Relaxed structures from a DFT study of interstitial F in GeO2 (P42/mnm)

They can include metastable forms and reference structures, such as a clean host or a free molecule. Learned potentials proposed many of the starting structures, and made any amorphous part.

A periodic cell (FGe32O64, charge +1), relaxed in HSE06:
97
Lattice="0 8.8233 -5.7402 8.8233 0 -5.7402 -8.8233 0 -5.7402" pbc="T T T"
O 0.904 7.938 -15.708
Ge 0.019 4.413 -14.334
O -1.333 7.46 -14.326
O 3.087 7.468 -14.327
O 0.903 3.533 -12.884
O -0.818 5.26 -12.902
Ge -2.178 6.628 -12.895
Ge 2.231 6.609 -12.895
O -3.55 7.978 -12.897
O 0.875 7.975 -12.892
O 5.3 7.966 -12.909
O -1.42 3.135 -11.474
O 3.085 3.074 -11.46
Ge 0.018 4.398 -11.465
O -3.037 5.765 -11.468
O 1.378 5.751 -11.467
O 5.782 5.769 -11.47
O 7.447 7.45 -11.465
O -5.76 7.493 -11.456
O -1.328 7.465 -11.47
O 3.087 7.466 -11.468
Ge 4.432 8.817 -11.467
Ge -4.408 4.432 -11.448
O 0.887 7.954 -10.057
O -0.827 0.806 -9.954
Ge -2.172 2.197 -10.038
O 0.883 3.505 -10.044
O -3.55 3.557 -10.032
O 5.275 3.587 -10.033
O -5.238 5.275 -10.025
O -0.817 5.25 -10.033
O 3.577 5.28 -10.035
Ge -6.561 6.589 -10.018
Ge -2.183 6.606 -10.043
Ge 2.232 6.607 -10.037
Ge 6.61 6.598 -10.005
O -3.534 7.97 -10.028
O 5.284 7.965 -10.028
Ge 2.34 2.289 -9.937
Ge 0.048 8.765 -8.66
Ge -4.395 0.005 -8.594
Ge 4.433 0.001 -8.589
O -3.047 1.358 -8.597
O 1.411 1.369 -8.581
O 5.694 1.423 -8.629
O -5.731 3.079 -8.627
O -1.331 3.058 -8.599
O 7.461 3.092 -8.594
Ge -4.368 4.413 -8.599
Ge 0.024 4.4 -8.597
Ge 4.424 4.469 -8.599
O -7.438 5.747 -8.588
O -3.044 5.749 -8.612
O 1.378 5.748 -8.602
O 5.773 5.768 -8.579
O -1.318 7.423 -8.624
O 3.061 7.483 -8.592
Ge 0.021 0.026 -8.546
O 3.105 3.114 -8.54
O -5.259 0.878 -7.156
Ge -2.193 2.21 -7.163
Ge -6.523 2.271 -7.214
Ge 6.499 2.311 -7.185
O -3.539 3.556 -7.163
O 0.87 3.558 -7.152
O 5.237 3.606 -7.159
O -5.237 5.259 -7.166
O -0.839 5.264 -7.16
Ge -2.204 6.588 -7.193
Ge 2.223 6.612 -7.158
O 0.824 7.928 -7.154
O -0.835 0.867 -7.143
O 3.583 0.859 -7.145
Ge 2.221 2.203 -7.131
O 3.572 5.298 -7.147
O 8.642 1.225 -6.545
Ge -4.388 0.006 -5.715
Ge 0.009 0.003 -5.733
O 1.371 1.347 -5.717
O -3.047 1.359 -5.729
O 5.793 1.351 -5.736
O -1.342 3.068 -5.725
O 3.068 3.068 -5.714
Ge -4.373 4.43 -5.732
Ge 0.011 4.41 -5.722
O 1.366 5.77 -5.712
F -7.171 1.256 -5.566
Ge -0.015 8.575 -5.596
O -0.831 0.843 -4.317
O -5.22 0.876 -4.264
O 3.579 0.855 -4.292
Ge -2.192 2.211 -4.297
Ge 2.217 2.194 -4.295
O 0.862 3.551 -4.283
O -0.839 5.277 -4.289
O 1.379 1.342 -2.838
O -1.143 0.792 -1.732

A periodic cell (FGe32O64, net moment 1 μB), relaxed in HSE06:
97
Lattice="0 8.8233 -5.7402 8.8233 0 -5.7402 -8.8233 0 -5.7402" pbc="T T T"
O 0.75 7.864 -15.747
O 3.047 7.488 -14.362
Ge -0.009 4.425 -14.345
O 1.36 5.752 -14.334
O -1.385 7.475 -14.332
Ge -0.014 8.809 -14.341
O 0.863 3.606 -12.926
O -0.865 5.278 -12.907
Ge -2.221 6.621 -12.904
Ge 2.21 6.623 -12.909
O -3.552 7.989 -12.913
O 0.849 7.965 -12.908
O 5.249 7.964 -12.911
O 1.137 1.616 -11.474
O -1.341 3.059 -11.475
O 3.063 3.076 -11.474
Ge -0.001 4.43 -11.474
Ge 4.418 4.421 -11.474
O -3.073 5.764 -11.474
O 1.354 5.774 -11.474
O 5.759 5.754 -11.474
O -5.577 7.247 -11.475
O -1.362 7.479 -11.474
O 3.058 7.48 -11.474
O 7.423 7.466 -11.474
Ge -0.003 8.818 -11.473
O -0.863 0.833 -10.038
Ge -2.195 2.204 -10.041
Ge 2.211 2.256 -10.024
O -3.55 3.549 -10.042
O 0.862 3.606 -10.023
O 5.266 3.553 -10.038
O -5.274 5.226 -10.024
O -0.865 5.277 -10.042
O 3.562 5.27 -10.037
Ge -6.621 6.578 -10.026
Ge -2.22 6.621 -10.044
Ge 2.21 6.624 -10.038
Ge 6.602 6.613 -10.033
O -3.551 7.989 -10.036
O 0.849 7.965 -10.04
O 5.25 7.964 -10.037
Ge -4.402 0.015 -8.606
Ge 4.421 0.014 -8.603
O -3.033 1.349 -8.615
O 1.362 1.34 -8.625
O -5.772 3.073 -8.617
O -1.343 3.067 -8.608
O 3.052 3.073 -8.591
O 7.481 3.068 -8.6
Ge -4.404 4.403 -8.605
Ge -0.01 4.425 -8.604
Ge 4.42 4.403 -8.603
O -3.069 5.758 -8.608
O 1.36 5.751 -8.614
O 5.755 5.759 -8.599
O -1.385 7.475 -8.616
O 3.047 7.489 -8.586
Ge -0.014 8.808 -8.607
O -0.841 0.862 -7.17
O 3.56 0.861 -7.168
O -5.174 0.95 -7.195
Ge -2.195 2.211 -7.177
Ge 2.199 2.201 -7.166
Ge 6.629 2.205 -7.168
Ge -6.612 2.256 -7.184
O 5.274 3.549 -7.165
O -3.557 3.553 -7.17
O 0.847 3.554 -7.171
O 3.55 5.226 -7.184
O -5.262 5.27 -7.171
O -0.858 5.272 -7.169
Ge -2.221 6.614 -7.176
Ge 2.202 6.577 -7.183
O 0.748 7.862 -7.202
F -6.66 0.032 -5.737
Ge -4.379 0.042 -5.733
Ge 4.411 0.006 -5.734
O 1.35 1.344 -5.734
O 5.773 1.348 -5.735
O -3.019 1.357 -5.733
O -1.352 3.069 -5.733
O 3.055 3.054 -5.734
Ge -0.007 4.405 -5.734
Ge 4.409 4.4 -5.734
O 1.351 5.748 -5.734
Ge -0.039 8.767 -5.735
O -5.176 0.95 -4.273
O -0.842 0.862 -4.297
O 3.56 0.862 -4.3
Ge -2.195 2.211 -4.29
Ge 2.199 2.201 -4.302
O 0.847 3.554 -4.297
O -0.857 5.272 -4.298
O -3.034 1.349 -2.853
O 1.363 1.339 -2.842
O -0.863 0.834 -1.43

A periodic cell (FGe32O64, charge -1), relaxed in HSE06:
97
Lattice="0 8.8233 -5.7402 8.8233 0 -5.7402 -8.8233 0 -5.7402" pbc="T T T"
O 0.543 7.701 -15.703
Ge -0.003 4.455 -14.36
O 3.044 7.522 -14.373
O -1.445 7.492 -14.312
Ge -0.038 8.785 -14.338
O 0.871 3.649 -12.955
O -0.869 5.291 -12.915
Ge -2.25 6.616 -12.906
Ge 2.208 6.623 -12.934
O -3.557 8.005 -12.909
O 0.835 7.954 -12.903
O 5.249 7.968 -12.916
O 1.091 1.668 -11.551
O -1.346 3.072 -11.478
Ge 0.006 4.42 -11.483
O -3.07 5.753 -11.476
O 1.353 5.778 -11.484
O 5.753 5.757 -11.48
O -5.505 7.175 -11.548
O -1.368 7.476 -11.473
O 3.057 7.479 -11.49
O 7.434 7.488 -11.498
Ge -4.471 8.819 -11.454
Ge -0.006 8.817 -11.471
F -6.661 8.81 -10.794
Ge 2.201 2.158 -10.082
O 5.274 3.551 -10.05
O 3.554 5.253 -10.054
Ge 2.212 6.615 -10.053
Ge -6.625 6.68 -10.076
O -0.854 0.852 -10.03
Ge -2.199 2.204 -10.041
O -3.551 3.55 -10.047
O 0.866 3.603 -10.028
O -5.281 5.228 -10.03
O -0.863 5.277 -10.047
Ge -2.213 6.622 -10.043
Ge 6.612 6.63 -10.048
O -3.554 7.975 -10.029
O 0.859 7.972 -10.037
O 5.251 7.975 -10.043
Ge -4.418 0.007 -8.595
Ge 4.442 0.037 -8.602
O 1.363 1.307 -8.634
O -3.068 1.358 -8.606
O -5.762 3.047 -8.613
O -1.353 3.063 -8.608
O 3.026 3.059 -8.623
Ge -4.415 4.409 -8.618
Ge 0.001 4.421 -8.616
Ge 4.413 4.372 -8.618
O -7.437 5.759 -8.619
O -3.059 5.766 -8.607
O 1.347 5.779 -8.611
O 5.74 5.753 -8.614
O -1.346 7.468 -8.605
O 3.077 7.458 -8.622
Ge 0.002 8.822 -8.592
O -5.315 0.844 -7.157
O -0.842 0.859 -7.173
O 3.571 0.871 -7.167
Ge -6.656 2.245 -7.185
Ge -2.203 2.204 -7.171
Ge 2.2 2.201 -7.193
Ge 6.658 2.205 -7.171
O 5.277 3.536 -7.173
O -3.557 3.561 -7.18
O 0.848 3.552 -7.182
O 3.538 5.181 -7.213
O -5.261 5.277 -7.182
O -0.856 5.267 -7.179
Ge -2.211 6.625 -7.167
Ge 2.245 6.586 -7.188
O 0.899 7.98 -7.16
O -3.026 1.342 -5.756
O -5.764 3.068 -5.758
O 1.355 5.764 -5.758
Ge -8.745 0.003 -5.703
Ge 4.414 0.009 -5.733
O 1.349 1.346 -5.75
O 5.778 1.351 -5.733
O 3.056 3.049 -5.745
O -1.345 3.068 -5.74
Ge -4.414 4.41 -5.746
Ge 0.001 4.419 -5.746
Ge 4.402 4.406 -5.742
O -0.845 0.853 -4.302
O 3.55 0.856 -4.299
Ge -2.201 2.199 -4.304
Ge 2.196 2.211 -4.316
O 0.855 3.574 -4.315
O -0.867 5.274 -4.31
O -4.995 1.088 -4.246
O 1.334 1.372 -2.881
O -1.33 3.073 -2.874
O -2.984 1.337 -2.837
O -0.855 0.821 -1.424

A periodic cell (FGe32O64, charge +3), relaxed in HSE06:
97
Lattice="0 8.8233 -5.7402 8.8233 0 -5.7402 -8.8233 0 -5.7402" pbc="T T T"
O 0.861 7.976 -15.811
O -1.324 7.457 -14.351
Ge 0.037 8.816 -14.356
O 0.995 3.59 -12.954
Ge 2.305 6.67 -12.963
O -0.781 5.253 -12.907
Ge -2.186 6.631 -12.907
O -3.54 7.939 -12.904
O 5.29 7.94 -12.931
O 0.912 7.968 -12.929
O -0.277 2.985 -11.482
O -1.553 3.131 -11.482
Ge 0.211 4.778 -11.48
O -3 5.728 -11.481
O 1.523 5.862 -11.481
O -5.751 7.45 -11.481
O -1.287 7.443 -11.481
O 3.124 7.485 -11.481
Ge -4.369 8.79 -11.48
Ge 0.05 8.815 -11.481
Ge 4.418 8.786 -11.481
O -0.85 0.862 -10.085
O -3.524 3.498 -10.054
O -5.217 5.247 -10.052
O -0.782 5.254 -10.054
Ge -6.595 6.58 -10.064
Ge -2.186 6.631 -10.055
O -3.54 7.938 -10.058
Ge 2.377 2.219 -9.97
O 5.29 3.533 -10.044
O 0.995 3.592 -10.007
O 3.598 5.261 -10.038
Ge 6.617 6.575 -10.024
Ge 2.306 6.67 -9.998
O 5.291 7.94 -10.03
O 0.912 7.968 -10.033
Ge -2.335 2.052 -9.948
O -5.693 3.067 -8.652
O -5.73 7.467 -8.656
O 1.395 1.362 -8.644
O -1.343 3.01 -8.648
O 3.13 3.067 -8.569
Ge -4.356 4.418 -8.615
Ge 0.013 4.393 -8.579
Ge 4.467 4.418 -8.606
O -3.008 5.727 -8.638
O 5.816 5.727 -8.583
O -7.435 5.756 -8.61
O 1.389 5.756 -8.611
O -1.325 7.457 -8.61
O 3.093 7.468 -8.566
Ge -4.402 8.77 -8.621
Ge 0.037 8.816 -8.606
Ge 4.422 8.77 -8.601
O -3.07 1.281 -8.534
Ge 6.488 2.052 -7.274
Ge -6.446 2.219 -7.252
O -5.246 0.827 -7.158
O -0.809 0.842 -7.183
O 3.59 0.836 -7.192
Ge -2.159 2.193 -7.152
Ge 2.231 2.184 -7.162
O -3.533 3.533 -7.177
O 0.874 3.534 -7.176
O 5.299 3.499 -7.167
O -0.839 5.238 -7.178
O 3.606 5.247 -7.17
O -5.225 5.261 -7.184
Ge -2.206 6.576 -7.198
Ge 2.229 6.579 -7.158
O 0.86 7.976 -7.15
F -7.392 1.303 -5.74
O -3.021 1.329 -5.741
O 1.386 1.332 -5.741
O 5.758 1.289 -5.741
O -5.747 3.026 -5.741
O -1.315 3.048 -5.741
O 3.086 3.039 -5.741
Ge -4.354 4.419 -5.74
Ge 0.028 4.387 -5.74
Ge 4.432 4.393 -5.741
O -3.038 5.736 -5.741
O 1.364 5.74 -5.741
O -1.382 7.405 -5.741
Ge -0.117 8.665 -5.741
O -5.247 0.827 -4.323
O -0.808 0.843 -4.299
O 3.59 0.836 -4.29
Ge -2.159 2.193 -4.33
Ge 2.231 2.184 -4.32
O 0.874 3.534 -4.305
O -0.839 5.238 -4.304
O -3.07 1.28 -2.947
Ge 0.013 4.393 -2.902
O 1.396 1.362 -2.837
O -1.343 3.011 -2.834
O -0.85 0.862 -1.396

A periodic cell (FGe32O64, charge +2, net moment 1 μB), relaxed in DD-RSH-CAM:
97
Lattice="0 8.8233 -5.7402 8.8233 0 -5.7402 -8.8233 0 -5.7402" pbc="T T T"
O 0.853 7.993 -15.814
O -1.321 7.442 -14.346
O 1.059 3.631 -12.968
Ge 2.292 6.663 -12.959
O -0.752 5.223 -12.886
Ge -2.162 6.61 -12.901
O -3.539 7.947 -12.901
O 5.288 7.93 -12.937
O 0.908 7.981 -12.93
O -0.384 2.88 -11.482
O -1.659 3.074 -11.482
Ge 0.285 4.632 -11.481
O -2.996 5.732 -11.481
O 1.497 5.866 -11.48
O -1.294 7.444 -11.481
O -5.757 7.46 -11.481
O 3.119 7.476 -11.481
Ge -4.371 8.808 -11.48
Ge 0.047 8.814 -11.48
Ge 4.418 8.772 -11.481
O -0.876 0.837 -10.077
O -0.752 5.223 -10.076
O -5.22 5.257 -10.055
Ge -6.595 6.595 -10.064
Ge -2.162 6.61 -10.061
O -3.539 7.946 -10.06
Ge -2.352 2.074 -9.957
Ge 2.361 2.265 -9.965
O -3.554 3.512 -10.048
O 5.296 3.548 -10.044
O 1.059 3.631 -9.993
O 3.605 5.264 -10.035
Ge 6.624 6.567 -10.019
Ge 2.292 6.663 -10.002
O 5.288 7.93 -10.024
O 0.909 7.98 -10.031
O -5.672 3.05 -8.667
Ge 0.033 0 -8.617
O 1.395 1.374 -8.64
O -1.344 3 -8.649
O 3.151 3.05 -8.554
Ge -8.772 4.387 -8.616
Ge -4.363 4.417 -8.62
Ge 0.052 4.387 -8.606
Ge 4.46 4.416 -8.602
O -3.004 5.727 -8.644
O 5.819 5.727 -8.577
O -7.427 5.79 -8.622
O 1.396 5.79 -8.599
O -1.321 7.442 -8.616
O -5.732 7.472 -8.649
O 3.091 7.472 -8.572
Ge -4.403 8.775 -8.628
Ge 4.42 8.775 -8.595
O -3.077 1.293 -8.541
Ge 6.471 2.074 -7.265
Ge -6.463 2.265 -7.256
O -5.251 0.841 -7.158
O -0.811 0.839 -7.181
O 3.583 0.817 -7.191
Ge -2.157 2.202 -7.158
Ge 2.239 2.179 -7.16
O -3.527 3.549 -7.178
O 0.885 3.541 -7.175
O 5.269 3.512 -7.173
O -0.827 5.23 -7.188
O -5.218 5.264 -7.186
O 3.603 5.257 -7.167
Ge -2.199 6.567 -7.203
Ge 2.229 6.595 -7.158
O 0.853 7.993 -7.148
F -7.393 1.339 -5.741
O -3.015 1.345 -5.74
O 1.383 1.336 -5.741
O 5.726 1.272 -5.741
O -5.725 3.027 -5.741
O -1.311 3.046 -5.74
O 3.085 3.034 -5.74
Ge -4.349 4.421 -5.74
Ge 0.033 4.394 -5.74
Ge 4.423 4.4 -5.741
O -3.029 5.733 -5.741
O 1.368 5.757 -5.741
O -1.376 7.394 -5.741
Ge -0.132 8.672 -5.74
O -5.251 0.841 -4.323
O -0.811 0.839 -4.3
O 3.583 0.817 -4.291
Ge -2.157 2.202 -4.322
Ge 2.239 2.179 -4.321
O 0.885 3.541 -4.306
O -0.827 5.231 -4.293
Ge 0.032 0 -2.864
O -3.077 1.292 -2.94
O 1.395 1.374 -2.841
O -1.344 3.001 -2.833
O -0.876 0.836 -1.405

A periodic cell (FGe32O64, charge +1), relaxed in DD-RSH-CAM:
97
Lattice="0 8.8233 -5.7402 8.8233 0 -5.7402 -8.8233 0 -5.7402" pbc="T T T"
O 0.907 7.94 -15.705
Ge 0.017 4.413 -14.336
O -1.34 7.449 -14.324
O 3.085 7.465 -14.327
O 0.899 3.533 -12.884
O -0.815 5.253 -12.903
Ge -2.18 6.626 -12.893
Ge 2.232 6.609 -12.899
O -3.555 7.985 -12.897
O 0.871 7.979 -12.891
O 5.295 7.97 -12.91
O -1.411 3.118 -11.474
O 3.087 3.077 -11.463
Ge 0.017 4.399 -11.465
O -3.037 5.769 -11.47
O 1.383 5.756 -11.468
O 5.778 5.768 -11.47
O 7.439 7.44 -11.463
O -5.765 7.489 -11.458
O -1.331 7.461 -11.471
O 3.082 7.463 -11.47
Ge 4.431 8.818 -11.465
Ge -4.407 4.431 -11.45
O 0.884 7.955 -10.056
Ge -2.171 2.193 -10.038
O 0.885 3.52 -10.04
O -3.549 3.562 -10.036
O 5.27 3.59 -10.032
O -0.815 5.246 -10.032
O -5.234 5.271 -10.026
O 3.578 5.278 -10.035
Ge -6.558 6.586 -10.015
Ge -2.183 6.607 -10.047
Ge 2.233 6.606 -10.035
Ge 6.603 6.593 -10.005
O -3.537 7.972 -10.029
O 5.281 7.967 -10.026
O -0.827 0.792 -9.946
Ge 2.338 2.29 -9.94
Ge 0.047 8.764 -8.66
Ge -4.397 0.006 -8.594
Ge 4.434 0.003 -8.594
O -3.048 1.363 -8.597
O 1.416 1.377 -8.575
O 5.707 1.419 -8.628
O -5.732 3.077 -8.63
O -1.331 3.052 -8.602
O 7.453 3.098 -8.601
Ge -4.365 4.413 -8.601
Ge 0.024 4.401 -8.595
Ge 4.421 4.466 -8.599
O -7.435 5.748 -8.587
O 1.381 5.75 -8.603
O -3.041 5.753 -8.613
O 5.772 5.769 -8.578
O -1.329 7.422 -8.621
O 3.06 7.48 -8.591
Ge 0.02 0.026 -8.542
O 3.104 3.107 -8.539
O -5.26 0.875 -7.151
Ge -2.193 2.212 -7.166
Ge -6.519 2.278 -7.215
Ge 6.503 2.313 -7.19
O -3.539 3.562 -7.164
O 0.868 3.562 -7.152
O 5.237 3.608 -7.159
O -5.232 5.257 -7.167
O -0.839 5.263 -7.161
Ge -2.21 6.585 -7.19
Ge 2.222 6.61 -7.161
O 0.819 7.922 -7.157
O -0.834 0.863 -7.141
O 3.59 0.854 -7.148
Ge 2.223 2.204 -7.124
O 3.573 5.292 -7.146
O 8.64 1.202 -6.529
Ge -4.387 0.006 -5.713
Ge 0.007 0.003 -5.731
O 1.372 1.348 -5.716
O -3.044 1.365 -5.731
O 5.799 1.354 -5.739
O -1.345 3.063 -5.727
O 3.069 3.067 -5.713
Ge -4.374 4.428 -5.732
Ge 0.011 4.409 -5.722
O 1.369 5.775 -5.712
F -7.178 1.299 -5.556
Ge -0.022 8.552 -5.59
O -0.828 0.839 -4.318
O -5.219 0.875 -4.267
O 3.581 0.851 -4.29
Ge -2.194 2.214 -4.298
Ge 2.216 2.194 -4.299
O 0.859 3.555 -4.283
O -0.837 5.276 -4.291
O 1.386 1.349 -2.839
O -1.11 0.82 -1.737

A periodic cell (FGe32O64, net moment 1 μB), relaxed in DD-RSH-CAM:
97
Lattice="0 8.8233 -5.7402 8.8233 0 -5.7402 -8.8233 0 -5.7402" pbc="T T T"
O 0.754 7.883 -15.751
O 3.048 7.478 -14.36
Ge -0.008 4.424 -14.346
O -1.383 7.468 -14.335
Ge -0.012 8.808 -14.345
O 0.858 3.608 -12.925
O -0.86 5.273 -12.908
Ge -2.215 6.619 -12.906
Ge 2.209 6.623 -12.911
O -3.548 7.989 -12.912
O 0.846 7.97 -12.908
O 5.25 7.97 -12.912
O 1.165 1.603 -11.474
O -1.344 3.06 -11.474
O 3.062 3.075 -11.474
Ge -0.002 4.43 -11.474
Ge 4.418 4.421 -11.474
O -3.066 5.767 -11.474
O 1.357 5.778 -11.474
O 5.759 5.758 -11.474
O -5.598 7.258 -11.474
O -1.363 7.475 -11.474
O 3.055 7.474 -11.474
O 7.42 7.458 -11.474
Ge -0.002 8.82 -11.475
Ge 8.764 8.767 -11.474
O -0.866 0.833 -10.038
Ge -2.199 2.207 -10.044
Ge 2.208 2.257 -10.024
O -3.553 3.554 -10.041
O 0.858 3.608 -10.023
O 5.266 3.558 -10.038
O -5.269 5.222 -10.025
O -0.86 5.274 -10.04
O 3.563 5.266 -10.038
Ge -6.615 6.579 -10.033
Ge -2.216 6.619 -10.043
Ge 2.209 6.624 -10.038
Ge 6.6 6.611 -10.029
O -3.549 7.989 -10.036
O 0.846 7.97 -10.04
O 5.249 7.969 -10.036
Ge -4.404 0.015 -8.603
Ge 4.419 0.016 -8.604
O 1.361 1.349 -8.623
O -3.033 1.357 -8.614
O 5.791 1.358 -8.594
O -5.772 3.069 -8.612
O -1.347 3.063 -8.609
O 3.052 3.068 -8.596
O 7.475 3.062 -8.599
Ge -4.405 4.404 -8.604
Ge -0.008 4.424 -8.602
Ge 4.419 4.404 -8.604
O -7.461 5.758 -8.6
O -3.067 5.76 -8.609
O 1.363 5.759 -8.608
O 5.756 5.76 -8.599
O -1.384 7.468 -8.614
O 3.047 7.478 -8.588
Ge -0.012 8.808 -8.603
O -5.179 0.932 -7.193
O -0.841 0.855 -7.173
O 3.562 0.857 -7.168
Ge -2.194 2.211 -7.176
Ge 2.2 2.201 -7.17
Ge 6.625 2.207 -7.163
Ge -6.615 2.257 -7.183
O -3.558 3.558 -7.17
O 0.846 3.558 -7.17
O 5.27 3.553 -7.167
O 3.555 5.222 -7.184
O -5.26 5.266 -7.17
O -0.857 5.267 -7.17
Ge -2.224 6.611 -7.179
Ge 2.208 6.579 -7.174
O 0.753 7.882 -7.197
F -6.666 0.045 -5.736
Ge -4.369 0.036 -5.735
Ge 4.409 0.004 -5.734
O -3.019 1.359 -5.734
O 1.354 1.351 -5.734
O 5.771 1.35 -5.734
O 3.051 3.048 -5.734
O -1.351 3.066 -5.734
Ge -0.007 4.404 -5.734
Ge 4.41 4.399 -5.734
O 1.35 5.749 -5.734
O -5.179 0.931 -4.276
O -0.841 0.855 -4.295
O 3.562 0.856 -4.3
Ge -2.194 2.211 -4.293
Ge 2.2 2.201 -4.298
O 0.845 3.558 -4.298
O -0.857 5.266 -4.299
O 1.362 1.349 -2.845
O -0.866 0.832 -1.43

A periodic cell (FGe32O64, charge -1), relaxed in DD-RSH-CAM:
97
Lattice="0 8.8233 -5.7402 8.8233 0 -5.7402 -8.8233 0 -5.7402" pbc="T T T"
O 0.549 7.722 -15.699
Ge -0.004 4.452 -14.36
O 3.041 7.513 -14.376
O -1.444 7.484 -14.313
Ge -0.044 8.784 -14.336
O 0.861 3.648 -12.953
O -0.867 5.287 -12.914
Ge -2.247 6.616 -12.909
Ge 2.207 6.622 -12.933
O -3.564 8.001 -12.91
O 0.834 7.959 -12.903
O 5.251 7.974 -12.915
O 1.12 1.662 -11.554
O -1.346 3.068 -11.478
Ge 0.003 4.423 -11.482
O -3.067 5.76 -11.477
O 1.355 5.781 -11.484
O 5.756 5.76 -11.481
O -5.529 7.186 -11.549
O -1.371 7.472 -11.472
O 3.055 7.476 -11.49
O 7.431 7.476 -11.495
Ge -4.469 8.813 -11.455
Ge -0.006 8.817 -11.472
F -6.67 8.809 -10.794
Ge 2.205 2.159 -10.076
O 5.27 3.552 -10.05
O 3.556 5.252 -10.055
Ge 2.211 6.615 -10.055
Ge -6.632 6.68 -10.077
O -0.848 0.853 -10.031
Ge -2.199 2.203 -10.044
O -3.552 3.552 -10.046
O 0.856 3.605 -10.031
O -5.27 5.228 -10.032
O -0.862 5.275 -10.046
Ge -2.212 6.623 -10.04
Ge 6.609 6.627 -10.045
O -3.558 7.974 -10.031
O 0.854 7.975 -10.037
O 5.248 7.977 -10.044
Ge -4.417 0.006 -8.595
Ge 4.446 0.037 -8.602
O 1.362 1.314 -8.635
O -3.063 1.36 -8.607
O -5.766 3.05 -8.615
O -1.357 3.057 -8.607
O 3.031 3.055 -8.621
Ge -4.415 4.412 -8.618
Ge 0.001 4.419 -8.616
Ge 4.414 4.375 -8.62
O -7.44 5.766 -8.617
O -3.056 5.769 -8.606
O 1.355 5.779 -8.612
O 5.742 5.754 -8.614
O -1.349 7.468 -8.605
O 3.07 7.456 -8.621
O -5.306 0.842 -7.154
O -0.844 0.853 -7.172
O 3.572 0.866 -7.168
Ge -2.205 2.205 -7.169
Ge 2.2 2.202 -7.196
Ge 6.656 2.205 -7.167
Ge -6.655 2.252 -7.191
O 5.275 3.54 -7.174
O -3.562 3.565 -7.181
O 0.847 3.557 -7.181
O 3.549 5.183 -7.211
O -5.259 5.272 -7.182
O -0.851 5.263 -7.179
Ge -2.209 6.625 -7.17
Ge 2.245 6.581 -7.186
O 0.891 7.983 -7.157
O -3.025 1.35 -5.755
O -5.765 3.063 -5.757
O 1.353 5.768 -5.756
Ge -8.742 0.008 -5.702
Ge 4.414 0.009 -5.734
O 1.353 1.352 -5.75
O 5.779 1.353 -5.732
O 3.052 3.045 -5.746
O -1.347 3.067 -5.742
Ge -4.415 4.41 -5.745
Ge 0.002 4.418 -5.745
Ge 4.405 4.404 -5.74
O -0.841 0.85 -4.302
O 3.554 0.853 -4.299
Ge -2.199 2.201 -4.308
Ge 2.197 2.212 -4.314
O 0.852 3.576 -4.316
O -0.863 5.271 -4.31
O -5.007 1.061 -4.246
Ge 0.002 -0.001 -2.851
O 1.339 1.372 -2.881
O -1.336 3.069 -2.873
O -2.984 1.347 -2.839
O -0.847 0.825 -1.425

A periodic cell (FGe32O64, charge +3), relaxed in DD-RSH-CAM:
97
Lattice="0 8.8233 -5.7402 8.8233 0 -5.7402 -8.8233 0 -5.7402" pbc="T T T"
O 0.851 7.978 -15.811
O -1.331 7.455 -14.351
Ge 0.037 8.815 -14.354
O 0.967 3.579 -12.951
Ge 2.309 6.671 -12.963
O -0.773 5.257 -12.907
Ge -2.192 6.637 -12.907
O -3.546 7.944 -12.901
O 5.287 7.944 -12.932
O 0.91 7.968 -12.928
O -0.262 3.008 -11.486
O -1.517 3.105 -11.486
Ge 0.208 4.803 -11.478
O -2.996 5.734 -11.481
O 1.529 5.863 -11.48
O -5.754 7.447 -11.481
O -1.294 7.443 -11.481
O 3.123 7.485 -11.481
Ge -4.374 8.794 -11.48
Ge 0.052 8.818 -11.481
Ge 4.419 8.787 -11.481
O -0.853 0.855 -10.083
O -3.52 3.499 -10.055
O -5.21 5.24 -10.053
O -0.775 5.258 -10.052
Ge -6.592 6.576 -10.066
Ge -2.193 6.637 -10.055
O -3.546 7.944 -10.059
Ge 2.373 2.221 -9.971
O 5.287 3.537 -10.046
O 0.971 3.584 -10.008
O 3.604 5.261 -10.037
Ge 6.615 6.574 -10.022
Ge 2.31 6.671 -9.998
O 5.288 7.944 -10.03
O 0.91 7.968 -10.034
Ge -2.336 2.05 -9.942
O -5.732 7.466 -8.656
O 1.404 1.363 -8.642
O -1.351 3.005 -8.643
O -5.698 3.062 -8.649
O 3.127 3.061 -8.571
Ge -4.356 4.413 -8.616
Ge 0.017 4.392 -8.578
Ge 4.467 4.413 -8.606
O -3.009 5.731 -8.638
O 5.815 5.731 -8.583
O -7.426 5.76 -8.612
O 1.398 5.762 -8.609
O -1.331 7.455 -8.61
O 3.092 7.466 -8.565
Ge -4.404 8.771 -8.622
Ge 0.037 8.815 -8.608
Ge 4.42 8.771 -8.6
O -3.07 1.282 -8.533
Ge 6.486 2.049 -7.282
O -5.245 0.828 -7.158
O -0.806 0.838 -7.183
O 3.595 0.832 -7.192
Ge -6.449 2.217 -7.25
Ge 2.234 2.185 -7.16
O -3.537 3.537 -7.176
O 0.872 3.537 -7.176
O 5.303 3.499 -7.167
O -0.834 5.236 -7.179
O 3.613 5.24 -7.169
O -5.22 5.261 -7.184
Ge -2.208 6.574 -7.199
Ge 2.231 6.577 -7.155
O 0.851 7.978 -7.15
Ge -2.16 2.193 -7.148
F -7.389 1.314 -5.741
O -3.019 1.332 -5.741
O 1.389 1.334 -5.741
O 5.764 1.298 -5.741
O -5.757 3.025 -5.741
O -1.318 3.044 -5.741
O 3.086 3.036 -5.74
Ge -4.352 4.423 -5.74
Ge 0.028 4.385 -5.741
Ge 4.436 4.388 -5.741
O -3.035 5.739 -5.741
O 1.368 5.741 -5.74
O -1.387 7.401 -5.741
Ge -0.126 8.658 -5.741
O -5.246 0.829 -4.323
O -0.806 0.838 -4.299
O 3.595 0.833 -4.29
Ge -2.16 2.192 -4.333
Ge 2.233 2.184 -4.321
O 0.872 3.537 -4.304
O -0.835 5.236 -4.303
O -3.071 1.282 -2.949
Ge 0.015 4.394 -2.903
O 1.405 1.362 -2.839
O -1.351 3.005 -2.84
O -0.853 0.854 -1.399
